Relaxed structures: Ti6CoCu5

Films of Ti6CoCu5 with (010) faces were cut to different thicknesses. Each has the bulk's composition, and bare surfaces. Indices refer to the conventional cell of the ordered crystal (Cmm2). On the tetragonal axes of the simpler crystal in which Co and Cu aren't told apart, (010) is of the type {110}. The in-plane lattice was held at the bulk's, and all atoms relaxed.

Ti6CoCu5 (Cmm2), relaxed in PBEsol:
{"group": "Cmm2", "cell": {"a": 4.318, "b": 12.936, "c": 5.863}, "sites": [["Co", "2a", 0, 0, 0.8622], ["Cu", "2b", 0, 0.5, 0.1089], ["Cu", "4e", 0, 0.165, 0.1099], ["Cu", "4e", 0, 0.3329, 0.8935], ["Ti", "2a", 0, 0, 0.3534], ["Ti", "2b", 0, 0.5, 0.652], ["Ti", "4e", 0, 0.1626, 0.651], ["Ti", "4e", 0, 0.3322, 0.3574]]}

Ti6CoCu5 (Cmm2), relaxed in r2SCAN+rVV10:
{"group": "Cmm2", "cell": {"a": 4.335, "b": 12.995, "c": 5.878}, "sites": [["Co", "2a", 0, 0, 0.8641], ["Cu", "2b", 0, 0.5, 0.1084], ["Cu", "4e", 0, 0.1652, 0.1092], ["Cu", "4e", 0, 0.3332, 0.894], ["Ti", "2a", 0, 0, 0.3519], ["Ti", "2b", 0, 0.5, 0.6531], ["Ti", "4e", 0, 0.1625, 0.6517], ["Ti", "4e", 0, 0.3323, 0.3563]]}

The (010) surface of Ti6CoCu5 (Cmm2), 6.5 Å film, relaxed in r2SCAN:
12
Lattice="5.8974 0 0 0 4.3487 0 0 0 17.3414" pbc="T T F"
Cu 0.642 0 6.56
Ti 3.869 0 6.56
Cu 5.201 2.174 6.554
Ti 1.956 2.174 6.667
Ti 2.119 0 8.671
Cu 5.26 0 8.671
Co 0.856 2.174 8.671
Ti 3.812 2.174 8.671
Ti 1.956 2.174 10.674
Cu 0.642 0 10.782
Ti 3.869 0 10.781
Cu 5.201 2.174 10.787

The (010) surface of Ti6CoCu5 (Cmm2), 6.5 Å film, relaxed in PBEsol:
12
Lattice="5.8632 0 0 0 4.3177 0 0 0 17.3414" pbc="T T F"
Cu 0.642 0 6.559
Ti 3.838 0 6.573
Cu 5.172 2.159 6.57
Ti 1.953 2.159 6.677
Ti 2.106 0 8.671
Cu 5.232 0 8.671
Co 0.849 2.159 8.671
Ti 3.784 2.159 8.671
Ti 1.953 2.159 10.664
Cu 0.642 0 10.782
Ti 3.838 0 10.769
Cu 5.172 2.159 10.771

The (010) surface of Ti6CoCu5 (Cmm2), 6.5 Å film, relaxed in r2SCAN+rVV10:
12
Lattice="5.8776 0 0 0 4.335 0 0 0 17.3414" pbc="T T F"
Cu 0.641 0 6.569
Ti 3.855 0 6.554
Cu 5.183 2.167 6.56
Ti 1.952 2.167 6.665
Ti 2.115 0 8.671
Cu 5.238 0 8.671
Co 0.851 2.167 8.671
Ti 3.801 2.167 8.671
Ti 1.952 2.167 10.676
Cu 0.641 0 10.773
Ti 3.855 0 10.788
Cu 5.183 2.167 10.782

The (010) surface of Ti6CoCu5 (Cmm2), 12.9 Å film, relaxed in r2SCAN:
24
Lattice="5.8974 0 0 0 4.3487 0 0 0 23.8103" pbc="T T F"
Cu 5.188 2.174 6.503
Cu 0.623 0 6.559
Ti 3.878 0 6.582
Ti 1.944 2.174 6.645
Co 0.834 2.174 8.575
Ti 3.807 2.174 8.625
Ti 2.084 0 8.657
Cu 5.264 0 8.707
Ti 2.065 2.174 10.755
Cu 5.259 2.174 10.754
Cu 0.636 0 10.867
Ti 3.801 0 10.851
Cu 0.636 2.174 12.944
Ti 3.801 2.174 12.959
Ti 2.065 0 13.055
Cu 5.259 0 13.056
Cu 5.264 2.174 15.103
Co 0.834 0 15.235
Ti 3.807 0 15.185
Ti 2.084 2.174 15.154
Ti 1.944 0 17.165
Ti 3.878 2.174 17.229
Cu 5.188 0 17.307
Cu 0.623 2.174 17.251

The (010) surface of Ti6CoCu5 (Cmm2), 12.9 Å film, relaxed in PBEsol:
24
Lattice="5.8632 0 0 0 4.3177 0 0 0 23.8103" pbc="T T F"
Cu 5.162 2.159 6.543
Cu 0.625 0 6.586
Ti 3.847 0 6.613
Ti 1.946 2.159 6.677
Co 0.83 2.159 8.604
Ti 3.78 2.159 8.648
Ti 2.076 0 8.678
Cu 5.232 0 8.726
Ti 2.053 2.159 10.766
Cu 5.224 2.159 10.763
Cu 0.633 0 10.873
Ti 3.774 0 10.86
Cu 0.633 2.159 12.938
Ti 2.053 0 13.045
Cu 5.224 0 13.047
Ti 3.774 2.159 12.95
Ti 2.076 2.159 15.132
Cu 5.232 2.159 15.084
Co 0.83 0 15.207
Ti 3.78 0 15.163
Ti 1.946 0 17.134
Cu 0.625 2.159 17.224
Ti 3.847 2.159 17.197
Cu 5.162 0 17.267

The (010) surface of Ti6CoCu5 (Cmm2), 12.9 Å film, relaxed in r2SCAN+rVV10:
24
Lattice="5.8776 0 0 0 4.335 0 0 0 23.8103" pbc="T T F"
Cu 5.171 2.167 6.517
Cu 0.623 0 6.575
Ti 3.864 0 6.587
Ti 1.94 2.167 6.653
Co 0.827 2.167 8.586
Ti 3.796 2.167 8.635
Ti 2.078 0 8.667
Cu 5.245 0 8.715
Ti 2.057 2.167 10.76
Cu 5.242 2.167 10.759
Cu 0.633 0 10.868
Ti 3.789 0 10.855
Cu 0.633 2.167 12.942
Ti 2.057 0 13.05
Ti 3.789 2.167 12.956
Cu 5.242 0 13.051
Ti 2.078 2.167 15.144
Cu 5.245 2.167 15.095
Co 0.827 0 15.224
Ti 3.796 0 15.176
Ti 1.94 0 17.157
Cu 0.623 2.167 17.235
Ti 3.864 2.167 17.224
Cu 5.171 0 17.293

The (010) surface of Ti6CoCu5 (Cmm2), 19.4 Å film, relaxed in r2SCAN:
36
Lattice="5.8974 0 0 0 4.3487 0 0 0 30.2791" pbc="T T F"
Cu 0.62 0 6.528
Cu 5.184 2.174 6.487
Ti 3.872 0 6.556
Ti 1.939 2.174 6.623
Ti 2.079 0 8.627
Co 0.833 2.174 8.558
Ti 3.8 2.174 8.606
Cu 5.258 0 8.674
Ti 2.062 2.174 10.744
Cu 5.255 2.174 10.744
Cu 0.637 0 10.82
Ti 3.796 0 10.822
Cu 0.631 2.174 12.947
Ti 2.06 0 13.035
Cu 5.258 0 12.996
Ti 3.805 2.174 12.952
Co 0.818 0 15.14
Ti 3.828 0 15.14
Ti 2.057 2.174 15.14
Cu 5.271 2.174 15.14
Ti 2.06 0 17.244
Cu 5.258 0 17.283
Cu 0.631 2.174 17.332
Ti 3.805 2.174 17.327
Cu 0.637 0 19.459
Ti 3.796 0 19.457
Ti 2.062 2.174 19.535
Cu 5.255 2.174 19.536
Cu 5.258 0 21.605
Ti 2.079 0 21.652
Co 0.833 2.174 21.722
Ti 3.8 2.174 21.673
Ti 3.872 0 23.723
Ti 1.939 2.174 23.656
Cu 0.62 0 23.751
Cu 5.184 2.174 23.792

The (010) surface of Ti6CoCu5 (Cmm2), 19.4 Å film, relaxed in PBEsol:
36
Lattice="5.8632 0 0 0 4.3177 0 0 0 30.2791" pbc="T T F"
Cu 0.622 0 6.578
Ti 3.84 0 6.612
Cu 5.159 2.159 6.554
Ti 1.941 2.159 6.681
Co 0.829 2.159 8.613
Ti 2.071 0 8.673
Cu 5.226 0 8.716
Ti 3.773 2.159 8.654
Ti 2.052 2.159 10.778
Cu 5.221 2.159 10.777
Cu 0.635 0 10.85
Ti 3.769 0 10.853
Ti 2.051 0 13.046
Cu 5.224 0 13.012
Cu 0.629 2.159 12.964
Ti 3.777 2.159 12.966
Co 0.815 0 15.14
Ti 3.798 0 15.14
Ti 2.051 2.159 15.14
Cu 5.236 2.159 15.14
Ti 2.051 0 17.233
Cu 5.224 0 17.267
Cu 0.629 2.159 17.315
Ti 3.777 2.159 17.313
Cu 0.635 0 19.429
Ti 3.769 0 19.426
Ti 2.052 2.159 19.501
Cu 5.221 2.159 19.502
Ti 2.071 0 21.606
Cu 5.226 0 21.563
Ti 3.773 2.159 21.625
Co 0.829 2.159 21.666
Ti 1.941 2.159 23.599
Cu 0.622 0 23.701
Ti 3.84 0 23.667
Cu 5.159 2.159 23.725

The (010) surface of Ti6CoCu5 (Cmm2), 19.4 Å film, relaxed in r2SCAN+rVV10:
36
Lattice="5.8776 0 0 0 4.335 0 0 0 30.2791" pbc="T T F"
Cu 5.168 2.167 6.512
Cu 0.62 0 6.554
Ti 3.858 0 6.571
Ti 1.935 2.167 6.641
Ti 2.073 0 8.647
Co 0.826 2.167 8.58
Ti 3.789 2.167 8.626
Cu 5.239 0 8.691
Cu 0.635 0 10.831
Ti 3.784 0 10.836
Ti 2.055 2.167 10.759
Cu 5.238 2.167 10.759
Ti 2.053 0 13.04
Cu 5.241 0 13.001
Cu 0.628 2.167 12.955
Ti 3.793 2.167 12.959
Co 0.808 0 15.14
Ti 3.816 0 15.14
Ti 2.049 2.167 15.14
Cu 5.253 2.167 15.14
Ti 2.053 0 17.24
Cu 5.241 0 17.278
Cu 0.628 2.167 17.324
Ti 3.793 2.167 17.32
Cu 0.635 0 19.448
Ti 3.784 0 19.444
Ti 2.055 2.167 19.52
Cu 5.238 2.167 19.52
Ti 2.073 0 21.632
Cu 5.239 0 21.588
Co 0.826 2.167 21.699
Ti 3.789 2.167 21.653
Ti 1.935 2.167 23.638
Cu 0.62 0 23.725
Ti 3.858 0 23.708
Cu 5.168 2.167 23.767
